Relaxed structures: HfZrS3Se

In HfZrS3Se, one Se atom in 6 (next to 3 Hf) was replaced by P, As or Sb. All runs used one cell of 36 atoms, in which the atoms and the lattice relaxed.

P substituting for Se (next to 3 Hf) in HfZrS3Se (P3m1), 1 in 6, relaxed in PBE+D3(BJ) (VASP):
{"group": "P31m", "cell": {"a": 6.296, "c": 23.03}, "sites": [["Hf", "3c", 0, 0.3258, 0.7524], ["Hf", "3c", 0, 0.3334, 0.5012], ["P", "1a", 0, 0, 0.6865], ["S", "1a", 0, 0, 0.4386], ["S", "1a", 0, 0, 0.934], ["S", "2b", "1/3", "2/3", 0.4388], ["S", "2b", "1/3", "2/3", 0.934], ["S", "3c", 0, 0.6625, 0.8146], ["S", "3c", 0, 0.6666, 0.0609], ["S", "3c", 0, 0.6667, 0.317], ["S", "3c", 0, 0.6681, 0.5636], ["Se", "1a", 0, 0, 0.1823], ["Se", "2b", "1/3", "2/3", 0.1823], ["Se", "2b", "1/3", "2/3", 0.6818], ["Zr", "3c", 0, 0.3332, 0.9972], ["Zr", "3c", 0, 0.3333, 0.2548]]}

As substituting for Se (next to 3 Hf) in HfZrS3Se (P3m1), 1 in 6, relaxed in PBE+D3(BJ) (VASP):
{"group": "P31m", "cell": {"a": 6.287, "c": 23.225}, "sites": [["As", "1a", 0, 0, 0.6808], ["Hf", "3c", 0, 0.3288, 0.7545], ["Hf", "3c", 0, 0.3334, 0.4992], ["S", "1a", 0, 0, 0.4372], ["S", "1a", 0, 0, 0.9358], ["S", "2b", "1/3", "2/3", 0.4372], ["S", "2b", "1/3", "2/3", 0.9359], ["S", "3c", 0, 0.6632, 0.8156], ["S", "3c", 0, 0.6667, 0.3164], ["S", "3c", 0, 0.6667, 0.0619], ["S", "3c", 0, 0.6678, 0.5613], ["Se", "1a", 0, 0, 0.1826], ["Se", "2b", "1/3", "2/3", 0.1826], ["Se", "2b", "1/3", "2/3", 0.6827], ["Zr", "3c", 0, 0.3333, 0.9988], ["Zr", "3c", 0, 0.3333, 0.2546]]}

Sb substituting for Se (next to 3 Hf) in HfZrS3Se (P3m1), 1 in 6, spin-polarized, relaxed in PBE+D3(BJ) (VASP):
{"group": "P31m", "cell": {"a": 6.289, "c": 23.521}, "sites": [["Hf", "3c", 0, 0.3335, 0.4956], ["Hf", "3c", 0, 0.3347, 0.7594], ["S", "1a", 0, 0, 0.4345], ["S", "1a", 0, 0, 0.9384], ["S", "2b", "1/3", "2/3", 0.4345], ["S", "2b", "1/3", "2/3", 0.9385], ["S", "3c", 0, 0.6659, 0.8185], ["S", "3c", 0, 0.6667, 0.3146], ["S", "3c", 0, 0.6667, 0.0629], ["S", "3c", 0, 0.6673, 0.5571], ["Sb", "1a", 0, 0, 0.6726], ["Se", "1a", 0, 0, 0.1826], ["Se", "2b", "1/3", "2/3", 0.1826], ["Se", "2b", "1/3", "2/3", 0.6865], ["Zr", "3c", 0, 0.3333, 0.0006], ["Zr", "3c", 0, 0.3333, 0.2537]]}
